Relaxed structures: PtNiGeSi

Hydrostatic pressure was applied to PtNiGeSi. The atoms and the lattice relaxed at each pressure.

PtNiGeSi (Pm), relaxed in PBE (Quantum ESPRESSO):
{"group": "Pm", "cell": {"a": 5.471, "b": 3.554, "c": 5.992, "beta": 90.24}, "sites": [["Ge", "1a", 0.1665, 0, 0.416], ["Ge", "1b", 0.2916, 0.5, 0.9167], ["Ni", "1a", 0.996, 0, 0.8091], ["Ni", "1b", 0.9871, 0.5, 0.1907], ["Pt", "1a", 0.5153, 0, 0.6971], ["Pt", "1b", 0.5126, 0.5, 0.3008], ["Si", "1a", 0.7016, 0, 0.0814], ["Si", "1b", 0.8291, 0.5, 0.5883]]}

PtNiGeSi (Pm), relaxed in optB88-vdW (VASP):
{"group": "Pm", "cell": {"a": 5.504, "b": 3.568, "c": 6.031, "beta": 90.19}, "sites": [["Ge", "1a", 0.17, 0, 0.4151], ["Ge", "1b", 0.2868, 0.5, 0.9167], ["Ni", "1a", 0.9938, 0, 0.8067], ["Ni", "1b", 0.9879, 0.5, 0.193], ["Pt", "1a", 0.5152, 0, 0.6993], ["Pt", "1b", 0.5156, 0.5, 0.299], ["Si", "1a", 0.7048, 0, 0.0811], ["Si", "1b", 0.8261, 0.5, 0.5891]]}

PtNiGeSi (Pm), relaxed in SCAN (VASP):
{"group": "Pm", "cell": {"a": 5.352, "b": 3.53, "c": 5.886, "beta": 90.26}, "sites": [["Ge", "1a", 0.1685, 0, 0.4135], ["Ge", "1b", 0.2928, 0.5, 0.9159], ["Ni", "1a", 0.9981, 0, 0.807], ["Ni", "1b", 0.9876, 0.5, 0.1929], ["Pt", "1a", 0.5147, 0, 0.6975], ["Pt", "1b", 0.5106, 0.5, 0.3], ["Si", "1a", 0.7023, 0, 0.0822], ["Si", "1b", 0.8254, 0.5, 0.591]]}

PtNiGeSi (Pm), relaxed in WC (SIESTA):
{"group": "Pm", "cell": {"a": 5.444, "b": 3.531, "c": 5.934, "beta": 90.27}, "sites": [["Ge", "1a", 0.1641, 0, 0.4138], ["Ge", "1b", 0.292, 0.5, 0.916], ["Ni", "1a", 0.9973, 0, 0.8106], ["Ni", "1b", 0.9846, 0.5, 0.1894], ["Pt", "1a", 0.5172, 0, 0.6952], ["Pt", "1b", 0.5109, 0.5, 0.303], ["Si", "1a", 0.7014, 0, 0.0823], ["Si", "1b", 0.8325, 0.5, 0.5897]]}

PtNiGeSi (Pm), at 5 GPa, relaxed in PBE (Quantum ESPRESSO):
{"group": "Pm", "cell": {"a": 5.42, "b": 3.521, "c": 5.921, "beta": 90.32}, "sites": [["Ge", "1a", 0.1639, 0, 0.4152], ["Ge", "1b", 0.293, 0.5, 0.9165], ["Ni", "1a", 0.9982, 0, 0.8109], ["Ni", "1b", 0.9853, 0.5, 0.1888], ["Pt", "1a", 0.5163, 0, 0.6959], ["Pt", "1b", 0.5102, 0.5, 0.3023], ["Si", "1a", 0.7008, 0, 0.0817], ["Si", "1b", 0.8322, 0.5, 0.5887]]}

PtNiGeSi (Pm), at 5 GPa, relaxed in optB88-vdW (VASP):
{"group": "Pm", "cell": {"a": 5.456, "b": 3.53, "c": 5.958, "beta": 90.26}, "sites": [["Ge", "1a", 0.1671, 0, 0.4147], ["Ge", "1b", 0.2884, 0.5, 0.9168], ["Ni", "1a", 0.996, 0, 0.8087], ["Ni", "1b", 0.9858, 0.5, 0.191], ["Pt", "1a", 0.5162, 0, 0.6978], ["Pt", "1b", 0.513, 0.5, 0.3006], ["Si", "1a", 0.7039, 0, 0.0813], ["Si", "1b", 0.8296, 0.5, 0.5892]]}

PtNiGeSi (Pm), at 5 GPa, relaxed in SCAN (VASP):
{"group": "Pm", "cell": {"a": 5.313, "b": 3.504, "c": 5.82, "beta": 90.33}, "sites": [["Ge", "1a", 0.1658, 0, 0.4125], ["Ge", "1b", 0.2947, 0.5, 0.9158], ["Ni", "1a", 0.9989, 0, 0.8081], ["Ni", "1b", 0.9863, 0.5, 0.1889], ["Pt", "1a", 0.5151, 0, 0.6967], ["Pt", "1b", 0.5091, 0.5, 0.3023], ["Si", "1a", 0.7019, 0, 0.0833], ["Si", "1b", 0.8283, 0.5, 0.5923]]}

PtNiGeSi (Pm), at 5 GPa, relaxed in WC (SIESTA):
{"group": "Pm", "cell": {"a": 5.398, "b": 3.502, "c": 5.864, "beta": 90.31}, "sites": [["Ge", "1a", 0.1616, 0, 0.4136], ["Ge", "1b", 0.2935, 0.5, 0.9157], ["Ni", "1a", 0.9995, 0, 0.8126], ["Ni", "1b", 0.9829, 0.5, 0.1869], ["Pt", "1a", 0.518, 0, 0.6942], ["Pt", "1b", 0.5087, 0.5, 0.3044], ["Si", "1a", 0.7003, 0, 0.0826], ["Si", "1b", 0.8354, 0.5, 0.59]]}

PtNiGeSi (Pm), at 10 GPa, relaxed in PBE (Quantum ESPRESSO):
{"group": "Pm", "cell": {"a": 5.375, "b": 3.494, "c": 5.86, "beta": 90.38}, "sites": [["Ge", "1a", 0.1618, 0, 0.4146], ["Ge", "1b", 0.294, 0.5, 0.9163], ["Ni", "1a", 0.9998, 0, 0.8123], ["Ni", "1b", 0.984, 0.5, 0.1874], ["Pt", "1a", 0.5172, 0, 0.6948], ["Pt", "1b", 0.5083, 0.5, 0.3034], ["Si", "1a", 0.7002, 0, 0.082], ["Si", "1b", 0.8347, 0.5, 0.5892]]}

PtNiGeSi (Pm), at 10 GPa, relaxed in optB88-vdW (VASP):
{"group": "Pm", "cell": {"a": 5.41, "b": 3.501, "c": 5.896, "beta": 90.32}, "sites": [["Ge", "1a", 0.1647, 0, 0.4142], ["Ge", "1b", 0.2897, 0.5, 0.9167], ["Ni", "1a", 0.9978, 0, 0.8103], ["Ni", "1b", 0.9843, 0.5, 0.1895], ["Pt", "1a", 0.5171, 0, 0.6967], ["Pt", "1b", 0.5109, 0.5, 0.3018], ["Si", "1a", 0.7031, 0, 0.0815], ["Si", "1b", 0.8323, 0.5, 0.5894]]}

PtNiGeSi (Pm), at 10 GPa, relaxed in SCAN (VASP):
{"group": "Pm", "cell": {"a": 5.278, "b": 3.482, "c": 5.763, "beta": 90.4}, "sites": [["Ge", "1a", 0.1638, 0, 0.4116], ["Ge", "1b", 0.2952, 0.5, 0.9148], ["Ni", "1a", 0.0004, 0, 0.8109], ["Ni", "1b", 0.9854, 0.5, 0.1885], ["Pt", "1a", 0.516, 0, 0.6949], ["Pt", "1b", 0.5076, 0.5, 0.3029], ["Si", "1a", 0.7009, 0, 0.0835], ["Si", "1b", 0.8306, 0.5, 0.5929]]}

PtNiGeSi (Pm), at 10 GPa, relaxed in WC (SIESTA):
{"group": "Pm", "cell": {"a": 5.353, "b": 3.478, "c": 5.811, "beta": 90.38}, "sites": [["Ge", "1a", 0.1596, 0, 0.4131], ["Ge", "1b", 0.2944, 0.5, 0.9154], ["Ni", "1a", 0.0008, 0, 0.8137], ["Ni", "1b", 0.9822, 0.5, 0.1859], ["Pt", "1a", 0.5187, 0, 0.6933], ["Pt", "1b", 0.5071, 0.5, 0.3052], ["Si", "1a", 0.6996, 0, 0.0829], ["Si", "1b", 0.8376, 0.5, 0.5904]]}

PtNiGeSi (Pm), at 15 GPa, relaxed in PBE (Quantum ESPRESSO):
{"group": "Pm", "cell": {"a": 5.336, "b": 3.471, "c": 5.807, "beta": 90.43}, "sites": [["Ge", "1a", 0.1599, 0, 0.4139], ["Ge", "1b", 0.295, 0.5, 0.9159], ["Ni", "1a", 0.0011, 0, 0.8136], ["Ni", "1b", 0.9829, 0.5, 0.1862], ["Pt", "1a", 0.5179, 0, 0.6939], ["Pt", "1b", 0.5068, 0.5, 0.3043], ["Si", "1a", 0.6996, 0, 0.0824], ["Si", "1b", 0.8368, 0.5, 0.5898]]}

PtNiGeSi (Pm), at 15 GPa, relaxed in optB88-vdW (VASP):
{"group": "Pm", "cell": {"a": 5.368, "b": 3.476, "c": 5.841, "beta": 90.36}, "sites": [["Ge", "1a", 0.1628, 0, 0.4136], ["Ge", "1b", 0.2908, 0.5, 0.9165], ["Ni", "1a", 0.9994, 0, 0.8116], ["Ni", "1b", 0.9831, 0.5, 0.1882], ["Pt", "1a", 0.5178, 0, 0.6958], ["Pt", "1b", 0.509, 0.5, 0.3029], ["Si", "1a", 0.7024, 0, 0.0818], ["Si", "1b", 0.8347, 0.5, 0.5897]]}

PtNiGeSi (Pm), at 15 GPa, relaxed in SCAN (VASP):
{"group": "Pm", "cell": {"a": 5.244, "b": 3.461, "c": 5.72, "beta": 90.42}, "sites": [["Ge", "1a", 0.1626, 0, 0.4111], ["Ge", "1b", 0.2955, 0.5, 0.9147], ["Ni", "1a", 0.0011, 0, 0.8108], ["Ni", "1b", 0.9844, 0.5, 0.1886], ["Pt", "1a", 0.5166, 0, 0.6942], ["Pt", "1b", 0.5064, 0.5, 0.3037], ["Si", "1a", 0.7009, 0, 0.0837], ["Si", "1b", 0.8325, 0.5, 0.5931]]}

PtNiGeSi (Pm), at 15 GPa, relaxed in WC (SIESTA):
{"group": "Pm", "cell": {"a": 5.314, "b": 3.461, "c": 5.757, "beta": 90.43}, "sites": [["Ge", "1a", 0.1578, 0, 0.4118], ["Ge", "1b", 0.2956, 0.5, 0.9153], ["Ni", "1a", 0.0018, 0, 0.8148], ["Ni", "1b", 0.9812, 0.5, 0.1848], ["Pt", "1a", 0.519, 0, 0.6923], ["Pt", "1b", 0.506, 0.5, 0.3062], ["Si", "1a", 0.699, 0, 0.0835], ["Si", "1b", 0.8397, 0.5, 0.5913]]}
